Relaxed structures: La2Hf3CN4

The amount of O in La2Hf3CN4 was varied, by putting it in place of one N atom (site 2 of 2) in cells of 30 and 10 atoms. In each cell the atoms and the lattice relaxed.

O substituting for N (site 2 of 2) in La2Hf3CN4 (R-3m), 8.33% O, relaxed in PBEsol (VASP):
30
Lattice="-4.9457 -2.8554 0.0007 4.9466 -2.857 -0.0003 1.6471 0.951 14.3857" pbc="T T T"
Hf 1.649 -2.92 0.02
Hf -1.594 -2.825 0.02
Hf 4.892 -2.825 0.019
N 1.649 -4.759 1.149
N -0.001 -1.905 1.148
N 3.299 -1.906 1.149
La 1.648 -0.953 2.93
La 0 -3.809 2.967
La -1.649 -0.952 2.967
N -1.649 -2.856 4.68
N 1.648 -2.857 4.68
N -0.001 -0.001 4.68
Hf -3.298 -1.906 5.877
Hf 0.001 -1.904 5.877
Hf 3.296 -1.904 5.876
C -0.001 -3.808 7.197
C -1.649 -0.954 7.197
C 1.65 -0.952 7.196
Hf -1.649 -2.856 8.513
Hf 1.648 -2.857 8.514
Hf -0.001 0 8.514
N 1.643 -4.757 9.717
N 0.006 -1.901 9.717
N 3.297 -1.912 9.716
La 0.002 -3.81 11.415
La 3.298 -3.806 11.415
La 1.646 -0.954 11.414
O -1.65 -2.857 13.229
N 1.648 -2.858 13.211
N -0.002 -0.001 13.211

O substituting for N (site 2 of 2) in La2Hf3CN4 (R-3m), 25% O, relaxed in PBEsol (VASP):
10
Lattice="3.2888 0 0 -1.6444 -2.8482 0 0 1.8988 -14.4177" pbc="T T T"
Hf 1.644 -0.949 -14.349
N 0 0 -13.317
La 1.644 0.949 -11.45
N 1.644 -0.949 -9.727
Hf 0 0 -8.528
C 1.644 0.949 -7.207
Hf 1.644 -0.949 -5.887
N 0 0 -4.68
La 0 -1.899 -3.018
O 1.644 -0.949 -1.133
